Relaxed structures: AgAl6

In AgAl6, every Ag atom was replaced by Cu or Ru. Each began in the structure of AgAl6, and the atoms and the lattice relaxed within its symmetry.

AgAl6 (R-3), relaxed in LDA (GPAW):
{"group": "R-3", "cell": {"a": 7.486, "c": 6.896}, "sites": [["Ag", "3b", 0, 0, 0.5], ["Al", "18f", 0.0499, 0.2384, 0.1649]]}

AgAl6 (R-3), relaxed in r2SCAN (our DFT code):
{"group": "R-3", "cell": {"a": 7.526, "c": 6.958}, "sites": [["Ag", "3b", 0, 0, 0.5], ["Al", "18f", 0.0488, 0.2379, 0.1642]]}

CuAl6 (R-3), relaxed in PBEsol (our DFT code):
{"group": "R-3", "cell": {"a": 7.42, "c": 6.774}, "sites": [["Al", "18f", 0.0522, 0.2391, 0.17], ["Cu", "3b", 0, 0, 0.5]]}

CuAl6 (R-3), relaxed in LDA (GPAW):
{"group": "R-3", "cell": {"a": 7.34, "c": 6.759}, "sites": [["Al", "18f", 0.0527, 0.2395, 0.17], ["Cu", "3b", 0, 0, 0.5]]}

RuAl6 (R-3), relaxed in LDA (GPAW):
{"group": "R-3", "cell": {"a": 7.18, "c": 6.86}, "sites": [["Al", "18f", 0.0559, 0.2385, 0.1721], ["Ru", "3b", 0, 0, 0.5]]}

RuAl6 (R-3), relaxed in r2SCAN (our DFT code):
{"group": "R-3", "cell": {"a": 7.226, "c": 6.894}, "sites": [["Al", "18f", 0.0549, 0.2384, 0.1718], ["Ru", "3b", 0, 0, 0.5]]}

CuAl6 (R-3), held on the lattice of AgAl6, relaxed in PBEsol (our DFT code):
{"group": "R-3", "cell": {"a": 7.546, "c": 6.95}, "sites": [["Al", "18f", 0.0529, 0.2397, 0.1701], ["Cu", "3b", 0, 0, 0.5]]}

CuAl6 (R-3), held on the lattice of AgAl6, relaxed in LDA (GPAW):
{"group": "R-3", "cell": {"a": 7.485, "c": 6.897}, "sites": [["Al", "18f", 0.0531, 0.2398, 0.1704], ["Cu", "3b", 0, 0, 0.5]]}

CuAl6 (R-3), held on the lattice of AgAl6, relaxed in r2SCAN (our DFT code):
{"group": "R-3", "cell": {"a": 7.526, "c": 6.958}, "sites": [["Al", "18f", 0.0525, 0.2396, 0.1696], ["Cu", "3b", 0, 0, 0.5]]}
